Relaxed structures: CdHg7Te8

Hydrostatic pressure was applied to CdHg7Te8. The atoms and the lattice relaxed at each pressure.

CdHg7Te8 (C2/m), unstable to distortion according to a learned potential, relaxed in PBEsol (VASP):
{"group": "C2/m", "cell": {"a": 27.848, "b": 4.247, "c": 7.374, "beta": 95.01}, "sites": [["Cd", "2a", 0, 0, 0], ["Hg", "2d", 0, 0.5, 0.5], ["Hg", "4i", 0.1248, 0.5, 0.875], ["Hg", "4i", 0.1255, 0, 0.3749], ["Hg", "4i", 0.2497, 0.5, 0.2502], ["Te", "4i", 0.0618, 0.5, 0.1865], ["Te", "4i", 0.0621, 0, 0.6904], ["Te", "4i", 0.1874, 0, 0.0606], ["Te", "4i", 0.1878, 0.5, 0.5631]]}

CdHg7Te8 (C2/m), at 0.5 GPa, relaxed in PBEsol (VASP):
{"group": "C2/m", "cell": {"a": 27.768, "b": 4.236, "c": 7.353, "beta": 95.0}, "sites": [["Cd", "2a", 0, 0, 0], ["Hg", "2d", 0, 0.5, 0.5], ["Hg", "4i", 0.1249, 0.5, 0.875], ["Hg", "4i", 0.1255, 0, 0.3749], ["Hg", "4i", 0.2497, 0.5, 0.2502], ["Te", "4i", 0.0618, 0.5, 0.1865], ["Te", "4i", 0.0621, 0, 0.6902], ["Te", "4i", 0.1874, 0, 0.0604], ["Te", "4i", 0.1878, 0.5, 0.5628]]}

CdHg7Te8 (C2/m), at 1 GPa, relaxed in PBEsol (VASP):
{"group": "C2/m", "cell": {"a": 27.691, "b": 4.224, "c": 7.336, "beta": 95.0}, "sites": [["Cd", "2a", 0, 0, 0], ["Hg", "2d", 0, 0.5, 0.5], ["Hg", "4i", 0.1248, 0.5, 0.8751], ["Hg", "4i", 0.1255, 0, 0.3752], ["Hg", "4i", 0.2497, 0.5, 0.2503], ["Te", "4i", 0.0618, 0.5, 0.1867], ["Te", "4i", 0.0621, 0, 0.6903], ["Te", "4i", 0.1874, 0, 0.0609], ["Te", "4i", 0.1877, 0.5, 0.5635]]}

CdHg7Te8 (C2/m), at 2 GPa, relaxed in PBEsol (VASP):
{"group": "C2/m", "cell": {"a": 27.545, "b": 4.204, "c": 7.3, "beta": 95.0}, "sites": [["Cd", "2a", 0, 0, 0], ["Hg", "2d", 0, 0.5, 0.5], ["Hg", "4i", 0.1248, 0.5, 0.8751], ["Hg", "4i", 0.1254, 0, 0.3749], ["Hg", "4i", 0.2497, 0.5, 0.2502], ["Te", "4i", 0.0619, 0.5, 0.1862], ["Te", "4i", 0.0621, 0, 0.69], ["Te", "4i", 0.1874, 0, 0.0608], ["Te", "4i", 0.1878, 0.5, 0.5631]]}
